Relaxed structures: LaSc4InN6

In LaSc4InN6, a fraction x of the In atoms was replaced by Al. Every composition used one cell of 24 atoms with 2 of these sites, and the atoms and the lattice relaxed.

La2Sc8AlInN12 (C2/m), unstable to distortion according to a learned potential, relaxed in PBEsol (VASP):
{"group": "C2/m", "cell": {"a": 10.784, "b": 10.008, "c": 5.587, "beta": 101.37}, "sites": [["Al", "2a", 0, 0, 0], ["In", "2d", 0, 0.5, 0.5], ["La", "4i", 0.2465, 0, 0.7391], ["N", "4i", 0.1101, 0, 0.3256], ["N", "4i", 0.1232, 0.5, 0.8634], ["N", "8j", 0.1218, 0.1791, 0.8787], ["N", "8j", 0.125, 0.315, 0.3761], ["Sc", "4g", 0, 0.3261, 0], ["Sc", "4h", 0, 0.1732, 0.5], ["Sc", "8j", 0.2466, 0.1682, 0.2431]]}

LaSc4AlN6 (C2/m), relaxed in r2SCAN (VASP):
{"group": "C2/m", "cell": {"a": 5.577, "b": 9.98, "c": 5.534, "beta": 107.54}, "sites": [["Al", "2a", 0, 0, 0], ["La", "2d", 0, 0.5, 0.5], ["N", "4i", 0.2174, 0, 0.7768], ["N", "8j", 0.2399, 0.1776, 0.2434], ["Sc", "4g", 0, 0.3267, 0], ["Sc", "4h", 0, 0.1669, 0.5]]}

LaSc4AlN6 (C2/m), relaxed in PBEsol (VASP):
{"group": "C2/m", "cell": {"a": 5.539, "b": 9.916, "c": 5.501, "beta": 107.69}, "sites": [["Al", "2a", 0, 0, 0], ["La", "2d", 0, 0.5, 0.5], ["N", "4i", 0.2191, 0, 0.7756], ["N", "8j", 0.2403, 0.1781, 0.2434], ["Sc", "4g", 0, 0.3274, 0], ["Sc", "4h", 0, 0.1674, 0.5]]}
